Relaxed structures: LaY3O6

In LaY3O6, every Y atom was replaced by Al, Sc, Fe or Lu. Each began in the structure of LaY3O6, and the atoms and the lattice relaxed within its symmetry.

LaY3O6 (P3m1), relaxed in PBEsol:
{"group": "P3m1", "cell": {"a": 3.71, "c": 11.691}, "sites": [["La", "1b", "1/3", "2/3", 0.3804], ["O", "1a", 0, 0, 0.5081], ["O", "1a", 0, 0, 0.9938], ["O", "1b", "1/3", "2/3", 0.1643], ["O", "1b", "1/3", "2/3", 0.681], ["O", "1c", "2/3", "1/3", 0.3127], ["O", "1c", "2/3", "1/3", 0.8264], ["Y", "1b", "1/3", "2/3", 0.8786], ["Y", "1c", "2/3", "1/3", 0.1191], ["Y", "1c", "2/3", "1/3", 0.6355]]}

LaLu3O6 (P3m1), relaxed in PBEsol:
{"group": "P3m1", "cell": {"a": 3.653, "c": 11.563}, "sites": [["La", "1b", "1/3", "2/3", 0.3822], ["Lu", "1b", "1/3", "2/3", 0.8796], ["Lu", "1c", "2/3", "1/3", 0.1181], ["Lu", "1c", "2/3", "1/3", 0.6393], ["O", "1a", 0, 0, 0.5108], ["O", "1a", 0, 0, 0.9917], ["O", "1b", "1/3", "2/3", 0.1602], ["O", "1b", "1/3", "2/3", 0.682], ["O", "1c", "2/3", "1/3", 0.3092], ["O", "1c", "2/3", "1/3", 0.8269]]}

LaSc3O6 (P3m1), held on the lattice of LaY3O6, relaxed in PBEsol:
{"group": "P3m1", "cell": {"a": 3.71, "c": 11.691}, "sites": [["La", "1b", "1/3", "2/3", 0.3887], ["O", "1a", 0, 0, 0.5032], ["O", "1a", 0, 0, 0.9764], ["O", "1b", "1/3", "2/3", 0.1438], ["O", "1b", "1/3", "2/3", 0.6868], ["O", "1c", "2/3", "1/3", 0.3013], ["O", "1c", "2/3", "1/3", 0.8285], ["Sc", "1b", "1/3", "2/3", 0.885], ["Sc", "1c", "2/3", "1/3", 0.1251], ["Sc", "1c", "2/3", "1/3", 0.6613]]}
